Relaxed structures: Ge2SbS2I3

Hydrostatic pressure was applied to Ge2SbS2I3. The atoms and the lattice relaxed at each pressure.

Ge2SbS2I3 (Cmcm), at 0.5 GPa, relaxed in rev-vdW-DF2 (VASP):
{"group": "Cmcm", "cell": {"a": 4.124, "b": 13.601, "c": 15.679}, "sites": [["Ge", "8f", 0, 0.1384, 0.5178], ["I", "4c", 0, 0.141, 0.75], ["I", "8f", 0, 0.4376, 0.6292], ["S", "8f", 0, 0.2736, 0.081], ["Sb", "4c", 0, 0.198, 0.25]]}

Ge2SbS2I3 (Cmcm), at 1 GPa, relaxed in rev-vdW-DF2 (VASP):
{"group": "Cmcm", "cell": {"a": 4.112, "b": 13.474, "c": 15.609}, "sites": [["Ge", "8f", 0, 0.1372, 0.5186], ["I", "4c", 0, 0.1404, 0.75], ["I", "8f", 0, 0.439, 0.6287], ["S", "8f", 0, 0.2734, 0.0811], ["Sb", "4c", 0, 0.1971, 0.25]]}

Ge2SbS2I3 (Cmcm), at 2 GPa, relaxed in rev-vdW-DF2 (VASP):
{"group": "Cmcm", "cell": {"a": 4.088, "b": 13.28, "c": 15.491}, "sites": [["Ge", "8f", 0, 0.1355, 0.5202], ["I", "4c", 0, 0.1397, 0.75], ["I", "8f", 0, 0.441, 0.6279], ["S", "8f", 0, 0.2728, 0.0812], ["Sb", "4c", 0, 0.1953, 0.25]]}
